Crystal record: BiPO2Se2 (Cmmm)

This crystal was derived from BiTaO2Se2 (Cmmm; itself made from NbO2 by substitution) by replacing Ta by P.

Method
The geometry is from PBE (420 eV cutoff) under symmetry constraints. Values from the machine-learned potential MACE-MPA-0 follow a separate relaxation.

Computing times, on virtual CPUs of a shared Intel Xeon (Granite Rapids) server
Method | k-points | One run
PBE | 6×6×12 | 88 s on 1 CPU
MACE-MPA-0 | n/a | under 1 s on 1 CPU
One run is the wall time to compute the 6-atom cell from scratch, at fixed geometry with those k-points, plus any analysis of its bands, orbitals and charges, which differs between methods.

The cell's proportions changed by 28% as it relaxed. A machine-learned potential finds that this structure, once disturbed, distorts and gains at least 304 meV per atom. The density of states is a broadened average over interpolated bands, and can be 20% or more from the value at the Fermi level itself. The formation energy's elemental references include orthorhombic P.

Structure
{"space_group": "Cmmm (No. 65)", "abc_angstrom": [7.184, 11.761, 2.787], "angles": [90, 90, 90], "sites": [["O", "4g", 0.3375, 0, 0], ["Se", "4j", 0, 0.2945, 0.5], ["P", "2c", 0, 0.5, 0.5], ["Bi", "2a", 0, 0, 0]]}

Stability
At 0 K, MACE-MPA-0 finds a vibration that is very soft or unstable.

Properties
Method | Formation energy (eV/atom) | Volume per atom (Å³) | Density of states at E_F (states/eV per atom)
PBE | −0.416 | 19.62 | 0.31
MACE-MPA-0 | n/a | 19.42 | n/a

It has no band gap in PBE, and the states at the Fermi level are mainly Se p and Bi p.